Cs2AlCl5 (P4/mmm)

This crystal was derived from Cs2AlF5 (P4/mmm) by replacing F by Cl.

Our DFT code relaxed the cell in HSE06, with our DFT code's soft PAW datasets, plane waves to 420 eV, Gaussian smearing of 0.02 eV. A copy was also relaxed with r2SCAN (our DFT code), the machine-learned potential PET-MAD-S 1.6 and SCAN (VASP).

Computing times, on virtual CPUs of a shared AMD EPYC server
Method | k-points | One run
HSE06 (our DFT code) | 3×3×5 | 34 s on 2 CPUs
r2SCAN (our DFT code) | 3×3×5 | 26 s on 1 CPU
SCAN (VASP) | 3×3×5 | not given
mTASK (VASP) | 3×3×5 | not given
DSH (VASP) | 2×2×3 | not given
HSE06+BSE (VASP) | 4×4×6 | not given
PET-MAD-S 1.6 | n/a | under 1 s on 1 CPU
One run is the wall time to compute the 8-atom cell from scratch, at fixed geometry with those k-points, plus any analysis of its bands, orbitals and charges, which differs between methods. One run of DSH (VASP) leaves out the run for its permittivity. The time of a method with +BSE in its name includes its semilocal bands and screening, but not the run whose gap it borrows.

A machine-learned potential finds that this structure, once disturbed, distorts and gains at least 6 meV per atom.

The crystal is tetragonal (P4/mmm). Its primitive cell in extended XYZ format, in Å:
8
Lattice="7.4656 0 0 0 7.4656 0 0 0 4.9441" pbc="T T T"
Cl 0 0 2.472
Cl 1.621 1.621 0
Cl 5.845 5.845 0
Cl 5.845 1.621 0
Cl 1.621 5.845 0
Al 0 0 0
Cs 0 3.733 2.472
Cs 3.733 0 2.472

Al has 6 Cl at 2.29 to 2.47 Å.

Property | HSE06 | r2SCAN | PET-MAD-S 1.6 | SCAN
Band gap (eV) | 5.29 | 4.60 | n/a | 4.58
Formation energy (eV/atom) | −1.942 | −2.093 | −2.103 | −2.096
Volume per atom (Å³) | 34.45 | 33.57 | 33.71 | 32.99
Bulk modulus (GPa) | n/a | n/a | 13 | n/a
Harmonic-mean electron mass (m_e) | n/a | 0.567 | n/a | n/a
Shear modulus (GPa) | n/a | n/a | 8 | n/a

In HSE06 the gap is nearly direct. The hybrid DSH in the program VASP disagrees on the band gap, giving 7.65 eV. mTASK in the program VASP disagrees on the harmonic-mean electron mass, giving 0.804 m_e. Excitons were added by the Bethe-Salpeter equation (HSE06+BSE, in VASP), on r2SCAN bands moved rigidly to the gap of HSE06. In tests, such excitons' binding energies lay 10 to 90% above those of published calculations. The ions are held still. In a polar crystal their screening weakens the real binding, at times severalfold if it is well under 1 eV. The equation's k-mesh and limited bands can put its refractive index 5% off, or 10% near the absorption edge. HSE06's gap is often 1 to 3 eV too narrow in a wide-gap crystal, and about 1 eV in a thin film, which puts the excitons too low by as much, and an index up to 15% too high. In HSE06+BSE, the lowest direct exciton's binding energy is 1.38 eV and the mean refractive index at 589 nm is 1.71. The binding energy counts from the smallest direct gap, and that exciton is dark or weak.

At 0 K, HSE06 finds it unstable, with imaginary vibration at the zone centre (down to 123i cm⁻¹), though PBEsol in our DFT code finds no imaginary vibration at the zone centre.